Crystal record: TaTiSn2Se8 (C2/m)

This crystal was derived from WTiSn2S8 (C2/m; itself made from SnS2 by substitution) by replacing S by Se, then replacing W by Ta.

r2SCAN: meta-GGA DFT (VASP), gave the structure
HSE06: hybrid DFT (VASP), at the r2SCAN geometry
PBEsol: plane-wave DFT (VASP), relaxed for itself
PET-OMat-S: machine-learned potential, relaxed for itself

Computing times, on virtual CPUs of a shared Intel Xeon server
Method | k-points | One run
r2SCAN (VASP) | 5×5×6 | not given
r2SCAN (GPAW) | 5×5×6 | 8.9 min on 8 CPUs
PBEsol (VASP) | 5×5×6 | not given
TPSS (VASP) | 5×5×6 | not given
OFR2 (VASP) | 5×5×6 | not given
HSE06 (VASP) | 6×6×6 | not given
PET-OMat-S | n/a | under 1 s on 1 CPU
One run is the wall time to compute the 12-atom cell from scratch, at fixed geometry with those k-points, plus any analysis of its bands, orbitals and charges, which differs between methods. HSE06 (VASP) takes its exact exchange from every second k-point along each axis.

HSE06 tends to make a metal's bands too wide and its moments too large, so a GGA is often nearer to measurement. The density of states is a broadened average over interpolated bands, and can be 20% or more from the value at the Fermi level itself.

Property | r2SCAN | HSE06 | PBEsol | PET-OMat-S
Formation energy (eV/atom) | −0.727 | n/a | −0.610 | −0.623
Volume per atom (Å³) | 25.98 | n/a | 24.89 | 26.50
Bulk modulus (GPa) | n/a | n/a | n/a | 30
Density of states within 0.4 eV of E_F (states/eV per atom) | 0.34 | 0.24 | 0.42 | n/a

It has no band gap in r2SCAN, and the states at the Fermi level are mainly Se p, Ti d and Ta d. It has none in HSE06 either.

At 0 K, PET-OMat-S finds it unstable, with imaginary vibration at the zone centre (down to 88i cm⁻¹).

data_TaTiSn2Se8
_symmetry_space_group_name_H-M 'C2/m'
_symmetry_Int_Tables_number 12
_cell_length_a 13.145
_cell_length_b 7.755
_cell_length_c 7.339
_cell_angle_alpha 90
_cell_angle_beta 123.56
_cell_angle_gamma 90
loop_
_atom_site_label
_atom_site_fract_x
_atom_site_fract_y
_atom_site_fract_z
Se1 0.2351 0 0.7455
Se2 0.0017 0.2375 0.7517
Se3 0.2362 0 0.2216
Ti1 0 0 0.5
Sn1 0.25 0.25 0.5
Ta1 0 0 0